MnPd2Pt2Ni3 (P4/nmm)

This crystal was built from CoPt4Ni3 (I4/mmm) by replacing Co by Mn, then making a 2 + 2 superlattice of Pt and Pd (001) planes.

Method
Structure relaxed by PBEsol in the program VASP. Also run on that structure: r2SCAN (VASP). Relaxed separately: the machine-learned potential PET-OMat-S.

Computing times, on virtual CPUs of a shared Intel Xeon server
Method | k-points | One run
PBEsol (VASP) | 8×8×2 | 4 min on 16 CPUs
r2SCAN (VASP) | 8×8×2 | 9.3 min on 16 CPUs
PET-OMat-S | n/a | under 1 s on 1 CPU
One run is the wall time to compute the 16-atom cell from scratch, at fixed geometry with those k-points, plus any analysis of its bands, orbitals and charges, which differs between methods.

The formation energy's elemental references include antiferromagnetic fcc Mn. The density of states is a broadened average over interpolated bands, and can be 20% or more from the value at the Fermi level itself. Bulk MnPd2Pt2Ni3 (2 + 2 superlattice) was computed with parallel spins. At its relaxed geometry under PBEsol, one antiparallel start ends within 15 meV per magnetic atom, so the true order is left open. The k-mesh alone can make changes of about 3% in the density of states, so its trend here is hardly resolved.

Structure
The crystal is tetragonal, P4/nmm (No. 129, origin choice 1), with a = 3.789 Å, c = 14.480 Å. Its sites are Mn 2c (0, 1/2, 0.2488); Ni 2c (1/2, 0, 0.2494), 2c (1/2, 0, 0.0015), 2c (1/2, 0, 0.4983); Pd 4f (0, 0, 0.1226); Pt 4f (0, 0, 0.3753).

Properties
Property | PBEsol | PET-OMat-S | r2SCAN
Formation energy (eV/atom) | −0.109 | −0.140 | n/a
Spin moment per atom (μB) | 0.83 | n/a | 0.96
Volume per atom (Å³) | 12.99 | 13.57 | n/a
Bulk modulus (GPa) | n/a | 156 | n/a
Density of states within 0.4 eV of E_F (states/eV per atom) | 1.32 | n/a | 0.87

It has no band gap in PBEsol.

Stability
At 0 K, PET-OMat-S finds no imaginary vibration in a supercell of 64 atoms.